Relaxed structures: La2C3

One point defect at a time was put into La2C3: C vacancy; La vacancy; C interstitial. The perfect cell has 40 atoms. Its lattice was held, and the atoms relaxed.

A neutral C vacancy in La2C3 (I-43d), 40-atom cell, relaxed in PBE:
39
Lattice="-8.822 0 0 0 0 -8.822 0 -8.822 0" pbc="T T T"
C -1.774 -6.756 -8.804
C -2.637 -2.066 -8.804
La -3.947 -4.781 -8.364
C -6.617 -4.411 -8.43
La -0.464 -4.041 -8.364
La -7.074 -7.119 -7.057
C -6.617 -4.411 -7.095
La -6.159 -1.703 -7.057
C -4.582 -8.392 -6.633
C -8.651 -0.43 -6.633
C -4.407 -7.076 -6.467
C -0.004 -1.746 -6.467
La -1.818 -7.034 -6.191
La -2.593 -1.788 -6.191
C -2.206 -4.411 -5.933
La -4.691 -4.864 -4.953
La -8.542 -3.958 -4.953
C -7.073 -6.777 -4.426
C -6.16 -2.045 -4.426
C -8.366 -6.563 -4.279
C -4.867 -2.259 -4.279
C -2.206 0 -4.015
La -4.891 -8.325 -3.945
La -8.342 -0.497 -3.945
C -2.206 0 -2.69
La -1.7 -6.203 -2.648
La -2.711 -2.619 -2.648
C -4.478 -6.072 -2.276
C -8.755 -2.751 -2.276
C -4.052 -4.818 -2.235
C -0.359 -4.004 -2.235
C -6.617 0 -1.79
La -7.136 -6.212 -1.732
La -6.097 -2.61 -1.732
C -6.617 0 -0.461
La -3.954 -8.348 -0.442
La -0.457 -0.474 -0.442
C -0.444 -6.623 -0.138
C -3.967 -2.199 -0.138

A neutral C interstitial in La2C3 (I-43d), 40-atom cell, relaxed in PBE:
{"group": "P-4", "cell": {"a": 8.822, "c": 8.822}, "sites": [["C", "1c", 0.5, 0.5, 0], ["C", "2e", 0, 0, 0.0744], ["C", "2f", 0.5, 0.5, 0.4246], ["C", "2g", 0, 0.5, 0.6727], ["C", "2g", 0, 0.5, 0.821], ["C", "4h", 0.0546, 0.2363, 0.3724], ["C", "4h", 0.2017, 0.249, 0.3984], ["C", "4h", 0.2071, 0.5562, 0.1355], ["C", "4h", 0.2431, 0.7011, 0.1464], ["La", "4h", 0.0536, 0.1917, 0.6784], ["La", "4h", 0.0585, 0.3033, 0.0788], ["La", "4h", 0.1996, 0.55, 0.4338], ["La", "4h", 0.3058, 0.5476, 0.8309]]}
